Relaxed structures from a DFT study of InGaZnO4 (R3m) with B on 25% of the Ga sites (3.1×10²¹ cm⁻³); crystal with Ga and Zn in separate layers, periodic array of neutral dopants, at the undoped r2SCAN lattice

They can include metastable forms, forms that only their symmetry keeps from distorting, and reference structures, such as a clean host or a free molecule. Many lattices were held, and may come from another functional.

A doped cell at another concentration (1 B, 8 Ga, 9 In, 36 O and 9 Zn atoms), relaxed in r2SCAN on the undoped crystal's lattice:
63
Lattice="-4.966 8.6013 0 9.932 0 0 4.966 -0.9557 -8.5883" pbc="T T T"
Zn 8.277 -0.939 -8.504
Zn 4.995 4.77 -8.532
Zn 11.558 4.77 -8.532
O 4.975 0.918 -8.012
O 11.578 0.918 -8.012
O 8.277 0.994 -8.034
O 3.311 3.815 -8.033
O 6.689 3.829 -7.994
O 9.864 3.829 -7.994
O 1.609 6.714 -8.002
O 5.013 6.714 -8.002
O 8.277 6.687 -8.046
B 8.277 6.689 -6.539
Ga 4.909 0.871 -6.056
Ga 11.644 0.871 -6.056
Ga 8.277 0.972 -6.075
O 3.311 1.904 -6.095
O 6.595 1.92 -6.065
O 9.958 1.92 -6.065
Ga 3.311 3.814 -6.063
Ga 6.679 3.911 -6.052
Ga 9.874 3.911 -6.052
O 1.649 4.772 -6.094
O 4.972 4.772 -6.094
O 8.277 5.199 -6.125
Ga 1.542 6.684 -6.062
Ga 5.079 6.684 -6.062
O -0.36 7.445 -6.133
O 6.981 7.445 -6.133
O 3.311 7.635 -6.103
O 1.661 0.9 -4.128
O 4.961 0.9 -4.128
O 8.277 0.964 -4.123
O -0.059 3.849 -4.13
O 3.311 3.813 -4.114
O 6.68 3.849 -4.13
O 1.603 6.72 -4.15
O 5.018 6.72 -4.15
O -1.655 6.674 -3.803
In 6.62 1.912 -3.09
In 9.934 1.912 -3.09
In 1.644 4.779 -3.069
In 4.977 4.779 -3.069
In 3.311 7.647 -3.125
In 3.311 1.899 -3.025
In -0.031 7.628 -2.962
In 6.652 7.628 -2.962
In 8.277 4.804 -2.928
O 6.638 -0.004 -2.011
O 9.916 -0.004 -2.011
O 8.277 2.846 -1.971
O 1.635 2.867 -1.995
O 4.986 2.867 -1.995
O 3.311 5.757 -2.041
O 3.311 0.085 -1.877
O 0.101 5.687 -1.888
O 6.52 5.687 -1.888
Zn 6.623 0.007 -0.067
Zn 9.93 0.007 -0.067
Zn 3.311 5.735 -0.089
Zn 1.647 2.873 0
Zn 4.974 2.873 0
Zn 8.277 2.851 0

A doped cell at another concentration (1 B, 8 Ga, 9 In, 36 O and 9 Zn atoms), relaxed in r2SCAN on the undoped crystal's lattice:
63
Lattice="-4.966 8.6013 0 9.932 0 0 4.966 -0.9557 -8.5883" pbc="T T T"
Zn 13.241 1.88 -8.576
Zn 4.994 4.796 -8.579
Zn 11.557 4.795 -8.579
Zn 3.309 7.644 -8.531
O 3.31 3.84 -8.069
O 4.999 0.907 -8.002
O 11.552 0.907 -8.003
O 8.275 0.975 -8.047
O 6.666 3.827 -8.008
O 9.885 3.826 -8.008
O 1.61 6.71 -7.982
O 5.009 6.71 -7.982
O 3.309 1.912 -6.179
Ga 4.911 0.888 -6.076
Ga 11.64 0.887 -6.076
Ga 3.309 3.814 -6.096
Ga 6.67 3.907 -6.072
Ga 9.881 3.906 -6.072
O 1.649 4.774 -6.072
O 4.969 4.774 -6.071
O 8.276 5.206 -6.131
O -0.381 7.422 -6.11
O 6.998 7.424 -6.108
O 3.31 7.631 -6.135
Ga 8.275 0.946 -6.041
O 6.616 1.926 -6.042
O 9.935 1.925 -6.043
Ga 1.575 6.685 -6.034
Ga 5.043 6.686 -6.034
B 8.275 6.686 -5.641
O 1.699 0.917 -4.168
O 4.919 0.916 -4.169
O 3.309 3.768 -4.159
O -1.657 6.668 -4.155
O 8.275 0.903 -4.076
O -0.075 3.865 -4.14
O 6.694 3.866 -4.139
O 1.626 6.738 -4.118
O 4.992 6.739 -4.117
In 6.617 1.915 -3.123
In 9.933 1.914 -3.121
In 1.65 4.779 -3.125
In 4.968 4.779 -3.125
In 3.309 1.904 -3.018
In -0.011 7.651 -3.033
In 6.629 7.652 -3.034
In 8.275 4.771 -2.937
In 3.309 7.673 -2.726
O 3.309 5.612 -2.074
O 3.309 -0.017 -1.954
O 6.493 0.091 -2.019
O 10.057 0.09 -2.018
O 8.275 2.844 -1.964
O 1.631 2.88 -2.018
O 4.986 2.88 -2.018
O 0.013 5.741 -1.97
O 6.605 5.742 -1.97
O 3.309 7.638 -0.297
Zn 1.657 2.864 -0.024
Zn 4.962 2.864 -0.024
Zn 3.31 5.756 -0.048
Zn 1.682 8.579 -0.012
Zn 4.936 8.578 -0.011

A doped cell (Ga3In4Zn4BO16), relaxed in r2SCAN on the undoped crystal's lattice:
{"group": "R3m", "cell": {"a": 6.621, "c": 25.765}, "sites": [["B", "3a", 0, 0, 0.0547], ["Ga", "9b", 0.0066, 0.5033, 0.0682], ["In", "3a", 0, 0, 0.2691], ["In", "9b", 0.0005, 0.5002, 0.2869], ["O", "3a", 0, 0, 0.178], ["O", "3a", 0, 0, 0.4052], ["O", "3a", 0, 0, 0.5756], ["O", "3a", 0, 0, 0.9979], ["O", "9b", 0.0215, 0.5108, 0.5792], ["O", "9b", 0.1708, 0.3416, 0.3284], ["O", "9b", 0.1716, 0.3432, 0.4758], ["O", "9b", 0.2032, 0.4065, 0.7395], ["Zn", "3a", 0, 0, 0.4988], ["Zn", "9b", 0.1698, 0.3396, 0.8312]]}

A doped cell (Ga3In4Zn4BO16), relaxed in r2SCAN on the undoped crystal's lattice:
{"group": "R3m", "cell": {"a": 6.621, "c": 25.765}, "sites": [["B", "3a", 0, 0, 0.086], ["Ga", "9b", 0.0041, 0.502, 0.0688], ["In", "3a", 0, 0, 0.2866], ["In", "9b", 0.1686, 0.3373, 0.6176], ["O", "3a", 0, 0, 0.1443], ["O", "3a", 0, 0, 0.4032], ["O", "3a", 0, 0, 0.5761], ["O", "3a", 0, 0, 0.9834], ["O", "9b", 0.1698, 0.3396, 0.4769], ["O", "9b", 0.1719, 0.3438, 0.3286], ["O", "9b", 0.1738, 0.3477, 0.9091], ["O", "9b", 0.1999, 0.3998, 0.7383], ["Zn", "3a", 0, 0, 0.4997], ["Zn", "9b", 0.1678, 0.3357, 0.8337]]}
